Trigonal Sc2GaAlS6 from first principles

Sc2GaAlS6 was modelled from In2GaAlO6 (R3; itself made from Al2O3 by substitution) by replacing O by S, then replacing In by Sc.

Structure relaxed by PBE in the program Quantum ESPRESSO. Also run on that structure: LAK (VASP). Relaxed separately: the machine-learned potential MACE-MPA-0.

Computing times, on virtual CPUs of a shared server
Method | k-points | One run
PBE (Quantum ESPRESSO) | 5×5×5 | 2.5 min on 4 CPUs
LAK (VASP) | 5×5×5 | not given
MACE-MPA-0 | n/a | under 1 s on 1 CPU
One run is the wall time to compute the 10-atom cell from scratch, at fixed geometry with those k-points, plus any analysis of its bands, orbitals and charges, which differs between methods.

The formation energy's elemental references include the S8 molecule.

{"space_group": "R3 (No. 146, hexagonal axes)", "abc_angstrom": [6.327, 6.327, 17.12], "angles": [90, 90, 120], "sites": [["S", "9b", 0.6642, 0.0385, 0.0853], ["S", "9b", 0.324, 0.0102, 0.2508], ["Al", "3a", 0, 0, 0.845], ["Ga", "3a", 0, 0, 0.6455], ["Sc", "3a", 0, 0, 0.1515], ["Sc", "3a", 0, 0, 0.3498]]}

Sc has 6 S at 2.52 to 2.64 Å; Al has 6 S at 2.45 Å; Ga has 6 S at 2.44 to 2.60 Å.

At 0 K, MACE-MPA-0 finds no imaginary vibration in a supercell of 80 atoms.

Method | Band gap (eV) | Formation energy (eV/atom) | Volume per atom (Å³) | Bulk modulus (GPa)
PBE | 1.07 | −1.287 | 19.78 | n/a
MACE-MPA-0 | n/a | −1.277 | 19.67 | 84
LAK | 1.73 | n/a | n/a | n/a

In PBE the gap is indirect; the valence edge is mainly S p; the conduction edge is mainly Sc d and Ga s.